Relaxed structures: Ba3NiO4

A uniaxial stress strained Ba3NiO4 along [11-20]. Positive strain is tensile. The atoms and the rest of the lattice relaxed, so that the only stress is the imposed one.

Ba3NiO4 (R-3c), spin-polarized, relaxed in HSEsol:
{"group": "R-3c", "cell": {"a": 7.753, "c": 16.389}, "sites": [["Ba", "18e", 0, 0.4168, 0.25], ["Ni", "6a", 0, 0, 0.25], ["O", "6b", 0, 0, 0], ["O", "18e", 0, 0.2327, 0.75]]}

Ba3NiO4 (R-3c), -2.4% uniaxial strain along [11-20], spin-polarized, relaxed in r2SCAN:
{"group": "C2/c", "cell": {"a": 12.127, "b": 7.638, "c": 7.197, "beta": 118.62}, "sites": [["Ba", "4e", 0, 0.1652, 0.25], ["Ba", "8f", 0.2079, 0.4593, 0.166], ["Ni", "4e", 0, 0.2514, 0.75], ["O", "4d", 0.25, 0.25, 0.5], ["O", "4e", 0, 0.4875, 0.75], ["O", "8f", 0.1161, 0.1355, 0.9817]]}

Ba3NiO4 (R-3c), -2.4% uniaxial strain along [11-20], spin-polarized, relaxed in PBEsol:
{"group": "C2/c", "cell": {"a": 11.988, "b": 7.552, "c": 7.12, "beta": 118.63}, "sites": [["Ba", "4e", 0, 0.1644, 0.25], ["Ba", "8f", 0.2075, 0.459, 0.1652], ["Ni", "4e", 0, 0.2512, 0.75], ["O", "4d", 0.25, 0.25, 0.5], ["O", "4e", 0, 0.4892, 0.75], ["O", "8f", 0.117, 0.1346, 0.9836]]}

Ba3NiO4 (R-3c), -2.4% uniaxial strain along [11-20], spin-polarized, relaxed in HSE06:
{"group": "C2/c", "cell": {"a": 12.112, "b": 7.647, "c": 7.187, "beta": 118.44}, "sites": [["Ba", "4e", 0, 0.1659, 0.25], ["Ba", "8f", 0.2083, 0.4593, 0.1661], ["Ni", "4e", 0, 0.2517, 0.75], ["O", "4d", 0.25, 0.25, 0.5], ["O", "4e", 0, 0.4886, 0.75], ["O", "8f", 0.1164, 0.1353, 0.9822]]}

Ba3NiO4 (R-3c), -2.4% uniaxial strain along [11-20], spin-polarized, relaxed in HSEsol:
{"group": "C2/c", "cell": {"a": 11.93, "b": 7.567, "c": 7.092, "beta": 118.2}, "sites": [["Ba", "4e", 0, 0.1662, 0.25], ["Ba", "8f", 0.2084, 0.4595, 0.1667], ["Ni", "4e", 0, 0.2514, 0.75], ["O", "4d", 0.25, 0.25, 0.5], ["O", "4e", 0, 0.4882, 0.75], ["O", "8f", 0.1164, 0.1352, 0.9822]]}

Ba3NiO4 (R-3c), -1.2% uniaxial strain along [11-20], spin-polarized, relaxed in r2SCAN:
{"group": "C2/c", "cell": {"a": 12.066, "b": 7.732, "c": 7.18, "beta": 118.71}, "sites": [["Ba", "4e", 0, 0.1657, 0.25], ["Ba", "8f", 0.208, 0.4586, 0.166], ["Ni", "4e", 0, 0.2508, 0.75], ["O", "4d", 0.25, 0.25, 0.5], ["O", "4e", 0, 0.4849, 0.75], ["O", "8f", 0.116, 0.1347, 0.9818]]}

Ba3NiO4 (R-3c), -1.2% uniaxial strain along [11-20], spin-polarized, relaxed in PBEsol:
{"group": "C2/c", "cell": {"a": 11.93, "b": 7.645, "c": 7.102, "beta": 118.72}, "sites": [["Ba", "4e", 0, 0.165, 0.25], ["Ba", "8f", 0.2076, 0.4583, 0.1652], ["Ni", "4e", 0, 0.2507, 0.75], ["O", "4d", 0.25, 0.25, 0.5], ["O", "4e", 0, 0.4867, 0.75], ["O", "8f", 0.1169, 0.1339, 0.9837]]}

Ba3NiO4 (R-3c), -1.2% uniaxial strain along [11-20], spin-polarized, relaxed in HSE06:
{"group": "C2/c", "cell": {"a": 12.047, "b": 7.741, "c": 7.172, "beta": 118.53}, "sites": [["Ba", "4e", 0, 0.1663, 0.25], ["Ba", "8f", 0.2083, 0.4587, 0.1662], ["Ni", "4e", 0, 0.251, 0.75], ["O", "4d", 0.25, 0.25, 0.5], ["O", "4e", 0, 0.4858, 0.75], ["O", "8f", 0.1164, 0.1345, 0.9825]]}

Ba3NiO4 (R-3c), -1.2% uniaxial strain along [11-20], spin-polarized, relaxed in HSEsol:
{"group": "C2/c", "cell": {"a": 11.867, "b": 7.66, "c": 7.077, "beta": 118.3}, "sites": [["Ba", "4e", 0, 0.1666, 0.25], ["Ba", "8f", 0.2084, 0.459, 0.1667], ["Ni", "4e", 0, 0.2508, 0.75], ["O", "4d", 0.25, 0.25, 0.5], ["O", "4e", 0, 0.4855, 0.75], ["O", "8f", 0.1164, 0.1345, 0.9825]]}

Ba3NiO4 (R-3c), +1.2% uniaxial strain along [11-20], spin-polarized, relaxed in r2SCAN:
{"group": "C2/c", "cell": {"a": 11.948, "b": 7.919, "c": 7.15, "beta": 118.89}, "sites": [["Ba", "4e", 0, 0.1658, 0.25], ["Ba", "8f", 0.2079, 0.4572, 0.1662], ["Ni", "4e", 0, 0.249, 0.75], ["O", "4d", 0.25, 0.25, 0.5], ["O", "4e", 0, 0.4789, 0.75], ["O", "8f", 0.1161, 0.133, 0.9823]]}

Ba3NiO4 (R-3c), +1.2% uniaxial strain along [11-20], spin-polarized, relaxed in PBEsol:
{"group": "C2/c", "cell": {"a": 11.818, "b": 7.831, "c": 7.071, "beta": 118.91}, "sites": [["Ba", "4e", 0, 0.1652, 0.25], ["Ba", "8f", 0.2075, 0.4568, 0.1654], ["Ni", "4e", 0, 0.249, 0.75], ["O", "4d", 0.25, 0.25, 0.5], ["O", "4e", 0, 0.4807, 0.75], ["O", "8f", 0.117, 0.1321, 0.9841]]}

Ba3NiO4 (R-3c), +1.2% uniaxial strain along [11-20], spin-polarized, relaxed in HSE06:
{"group": "C2/c", "cell": {"a": 11.92, "b": 7.929, "c": 7.145, "beta": 118.71}, "sites": [["Ba", "4e", 0, 0.1658, 0.25], ["Ba", "8f", 0.2079, 0.4574, 0.1666], ["Ni", "4e", 0, 0.2488, 0.75], ["O", "4d", 0.25, 0.25, 0.5], ["O", "4e", 0, 0.4795, 0.75], ["O", "8f", 0.1165, 0.1325, 0.9831]]}

Ba3NiO4 (R-3c), +1.2% uniaxial strain along [11-20], spin-polarized, relaxed in HSEsol:
{"group": "C2/c", "cell": {"a": 11.747, "b": 7.846, "c": 7.049, "beta": 118.48}, "sites": [["Ba", "4e", 0, 0.1666, 0.25], ["Ba", "8f", 0.2083, 0.4577, 0.167], ["Ni", "4e", 0, 0.2489, 0.75], ["O", "4d", 0.25, 0.25, 0.5], ["O", "4e", 0, 0.4794, 0.75], ["O", "8f", 0.1164, 0.1327, 0.983]]}

Ba3NiO4 (R-3c), +2.4% uniaxial strain along [11-20], spin-polarized, relaxed in r2SCAN:
{"group": "C2/c", "cell": {"a": 11.892, "b": 8.013, "c": 7.136, "beta": 118.99}, "sites": [["Ba", "4e", 0, 0.1654, 0.25], ["Ba", "8f", 0.2077, 0.4564, 0.1663], ["Ni", "4e", 0, 0.2477, 0.75], ["O", "4d", 0.25, 0.25, 0.5], ["O", "4e", 0, 0.4754, 0.75], ["O", "8f", 0.1162, 0.1319, 0.9824]]}

Ba3NiO4 (R-3c), +2.4% uniaxial strain along [11-20], spin-polarized, relaxed in PBEsol:
{"group": "C2/c", "cell": {"a": 11.763, "b": 7.924, "c": 7.055, "beta": 119.0}, "sites": [["Ba", "4e", 0, 0.1647, 0.25], ["Ba", "8f", 0.2074, 0.456, 0.1656], ["Ni", "4e", 0, 0.2477, 0.75], ["O", "4d", 0.25, 0.25, 0.5], ["O", "4e", 0, 0.4773, 0.75], ["O", "8f", 0.1171, 0.131, 0.9844]]}

Ba3NiO4 (R-3c), +2.4% uniaxial strain along [11-20], spin-polarized, relaxed in HSE06:
{"group": "C2/c", "cell": {"a": 11.859, "b": 8.023, "c": 7.132, "beta": 118.8}, "sites": [["Ba", "4e", 0, 0.1649, 0.25], ["Ba", "8f", 0.2075, 0.4566, 0.167], ["Ni", "4e", 0, 0.2473, 0.75], ["O", "4d", 0.25, 0.25, 0.5], ["O", "4e", 0, 0.4758, 0.75], ["O", "8f", 0.1166, 0.1312, 0.9834]]}

Ba3NiO4 (R-3c), +2.4% uniaxial strain along [11-20], spin-polarized, relaxed in HSEsol:
{"group": "C2/c", "cell": {"a": 11.689, "b": 7.939, "c": 7.035, "beta": 118.57}, "sites": [["Ba", "4e", 0, 0.1659, 0.25], ["Ba", "8f", 0.208, 0.457, 0.1673], ["Ni", "4e", 0, 0.2475, 0.75], ["O", "4d", 0.25, 0.25, 0.5], ["O", "4e", 0, 0.4759, 0.75], ["O", "8f", 0.1164, 0.1315, 0.9833]]}

Ba3NiO4 (R-3c), +2.4% uniaxial strain along [11-20], other dimensions held, spin-polarized, relaxed in r2SCAN:
{"group": "C2/c", "cell": {"a": 12.005, "b": 8.013, "c": 7.165, "beta": 118.8}, "sites": [["Ba", "4e", 0, 0.165, 0.25], ["Ba", "8f", 0.2075, 0.4564, 0.1659], ["Ni", "4e", 0, 0.248, 0.75], ["O", "4d", 0.25, 0.25, 0.5], ["O", "4e", 0, 0.4759, 0.75], ["O", "8f", 0.1158, 0.1325, 0.9812]]}

Ba3NiO4 (R-3c), +2.4% uniaxial strain along [11-20], other dimensions held, spin-polarized, relaxed in PBEsol:
{"group": "C2/c", "cell": {"a": 11.873, "b": 7.924, "c": 7.086, "beta": 118.82}, "sites": [["Ba", "4e", 0, 0.1646, 0.25], ["Ba", "8f", 0.2073, 0.4562, 0.1653], ["Ni", "4e", 0, 0.2481, 0.75], ["O", "4d", 0.25, 0.25, 0.5], ["O", "4e", 0, 0.4778, 0.75], ["O", "8f", 0.1167, 0.1316, 0.9831]]}

Ba3NiO4 (R-3c), +2.4% uniaxial strain along [11-20], other dimensions held, spin-polarized, relaxed in HSE06:
{"group": "C2/c", "cell": {"a": 11.982, "b": 8.023, "c": 7.158, "beta": 118.62}, "sites": [["Ba", "4e", 0, 0.1648, 0.25], ["Ba", "8f", 0.2074, 0.4567, 0.1664], ["Ni", "4e", 0, 0.2478, 0.75], ["O", "4d", 0.25, 0.25, 0.5], ["O", "4e", 0, 0.4766, 0.75], ["O", "8f", 0.1163, 0.1318, 0.9822]]}

Ba3NiO4 (R-3c), +2.4% uniaxial strain along [11-20], other dimensions held, spin-polarized, relaxed in HSEsol:
{"group": "C2/c", "cell": {"a": 11.808, "b": 7.939, "c": 7.063, "beta": 118.39}, "sites": [["Ba", "4e", 0, 0.1658, 0.25], ["Ba", "8f", 0.2079, 0.4571, 0.167], ["Ni", "4e", 0, 0.2479, 0.75], ["O", "4d", 0.25, 0.25, 0.5], ["O", "4e", 0, 0.4765, 0.75], ["O", "8f", 0.1161, 0.1321, 0.982]]}
